Relaxed structures: WMo3N2

Biaxial strain was applied to WMo3N2 in the (010) plane. Positive strain is tensile. Indices refer to the conventional cell of the ordered crystal (C2/m). On the tetragonal axes of the simpler crystal in which Mo and W aren't told apart, (010) is of the type {100}. The atoms and the rest of the lattice relaxed, so that the only stress is the imposed one.

WMo3N2 (C2/m), relaxed in r2SCAN (VASP):
{"group": "C2/m", "cell": {"a": 9.196, "b": 4.239, "c": 8.403, "beta": 117.16}, "sites": [["Mo", "4i", 0.1256, 0.5, 0.1883], ["Mo", "4i", 0.129, 0.5, 0.6885], ["Mo", "4i", 0.1463, 0, 0.4485], ["N", "4i", 0.1095, 0, 0.1793], ["N", "4i", 0.1132, 0, 0.6821], ["W", "4i", 0.1482, 0, 0.9487]]}

WMo3N2 (C2/m), -2% biaxial strain in the (010) plane, relaxed in r2SCAN (VASP):
{"group": "C2/m", "cell": {"a": 9.011, "b": 4.298, "c": 8.235, "beta": 117.16}, "sites": [["Mo", "4i", 0.1202, 0.5, 0.1859], ["Mo", "4i", 0.1234, 0.5, 0.6856], ["Mo", "4i", 0.1461, 0, 0.4484], ["N", "4i", 0.1116, 0, 0.1805], ["N", "4i", 0.115, 0, 0.6828], ["W", "4i", 0.148, 0, 0.9486]]}

WMo3N2 (C2/m), -2% biaxial strain in the (010) plane, relaxed in LDA (VASP):
{"group": "C2/m", "cell": {"a": 8.902, "b": 4.247, "c": 8.16, "beta": 117.26}, "sites": [["Mo", "4i", 0.1197, 0.5, 0.1857], ["Mo", "4i", 0.122, 0.5, 0.685], ["Mo", "4i", 0.1433, 0, 0.4471], ["N", "4i", 0.1147, 0, 0.1825], ["N", "4i", 0.117, 0, 0.6833], ["W", "4i", 0.1451, 0, 0.9471]]}

WMo3N2 (C2/m), -1% biaxial strain in the (010) plane, relaxed in r2SCAN (VASP):
{"group": "C2/m", "cell": {"a": 9.103, "b": 4.267, "c": 8.319, "beta": 117.16}, "sites": [["Mo", "4i", 0.1231, 0.5, 0.1872], ["Mo", "4i", 0.1263, 0.5, 0.6871], ["Mo", "4i", 0.1462, 0, 0.4485], ["N", "4i", 0.1104, 0, 0.1798], ["N", "4i", 0.1139, 0, 0.6823], ["W", "4i", 0.1481, 0, 0.9486]]}

WMo3N2 (C2/m), -1% biaxial strain in the (010) plane, relaxed in LDA (VASP):
{"group": "C2/m", "cell": {"a": 8.993, "b": 4.219, "c": 8.243, "beta": 117.26}, "sites": [["Mo", "4i", 0.122, 0.5, 0.1867], ["Mo", "4i", 0.1245, 0.5, 0.6864], ["Mo", "4i", 0.1431, 0, 0.447], ["N", "4i", 0.1137, 0, 0.182], ["N", "4i", 0.1162, 0, 0.683], ["W", "4i", 0.1449, 0, 0.947]]}

WMo3N2 (C2/m), +1% biaxial strain in the (010) plane, relaxed in r2SCAN (VASP):
{"group": "C2/m", "cell": {"a": 9.287, "b": 4.214, "c": 8.488, "beta": 117.16}, "sites": [["Mo", "4i", 0.128, 0.5, 0.1891], ["Mo", "4i", 0.1315, 0.5, 0.6897], ["Mo", "4i", 0.1465, 0, 0.4486], ["N", "4i", 0.1087, 0, 0.1789], ["N", "4i", 0.1127, 0, 0.682], ["W", "4i", 0.1484, 0, 0.9488]]}

WMo3N2 (C2/m), +1% biaxial strain in the (010) plane, relaxed in LDA (VASP):
{"group": "C2/m", "cell": {"a": 9.175, "b": 4.169, "c": 8.41, "beta": 117.26}, "sites": [["Mo", "4i", 0.1273, 0.5, 0.189], ["Mo", "4i", 0.1299, 0.5, 0.6891], ["Mo", "4i", 0.1435, 0, 0.4471], ["N", "4i", 0.1114, 0, 0.1807], ["N", "4i", 0.1141, 0, 0.6821], ["W", "4i", 0.1452, 0, 0.9472]]}

WMo3N2 (C2/m), +2% biaxial strain in the (010) plane, relaxed in r2SCAN (VASP):
{"group": "C2/m", "cell": {"a": 9.379, "b": 4.191, "c": 8.572, "beta": 117.16}, "sites": [["Mo", "4i", 0.13, 0.5, 0.1892], ["Mo", "4i", 0.1338, 0.5, 0.6901], ["Mo", "4i", 0.1468, 0, 0.4488], ["N", "4i", 0.108, 0, 0.1785], ["N", "4i", 0.1124, 0, 0.6821], ["W", "4i", 0.1488, 0, 0.9492]]}

WMo3N2 (C2/m), +2% biaxial strain in the (010) plane, relaxed in LDA (VASP):
{"group": "C2/m", "cell": {"a": 9.265, "b": 4.147, "c": 8.493, "beta": 117.26}, "sites": [["Mo", "4i", 0.1295, 0.5, 0.1897], ["Mo", "4i", 0.1323, 0.5, 0.69], ["Mo", "4i", 0.1437, 0, 0.4473], ["N", "4i", 0.1107, 0, 0.1801], ["N", "4i", 0.1135, 0, 0.6819], ["W", "4i", 0.1454, 0, 0.9473]]}

WMo3N2 (C2/m), +2% biaxial strain in the (010) plane, other dimensions held, relaxed in r2SCAN (VASP):
{"group": "C2/m", "cell": {"a": 9.379, "b": 4.24, "c": 8.572, "beta": 117.16}, "sites": [["Mo", "4i", 0.1298, 0.5, 0.1897], ["Mo", "4i", 0.1338, 0.5, 0.6905], ["Mo", "4i", 0.1467, 0, 0.4487], ["N", "4i", 0.1082, 0, 0.1785], ["N", "4i", 0.1129, 0, 0.6823], ["W", "4i", 0.1489, 0, 0.9492]]}

WMo3N2 (C2/m), +2% biaxial strain in the (010) plane, other dimensions held, relaxed in LDA (VASP):
{"group": "C2/m", "cell": {"a": 9.265, "b": 4.193, "c": 8.493, "beta": 117.26}, "sites": [["Mo", "4i", 0.1292, 0.5, 0.19], ["Mo", "4i", 0.1322, 0.5, 0.6905], ["Mo", "4i", 0.1435, 0, 0.4471], ["N", "4i", 0.1107, 0, 0.1801], ["N", "4i", 0.114, 0, 0.6821], ["W", "4i", 0.1456, 0, 0.9473]]}
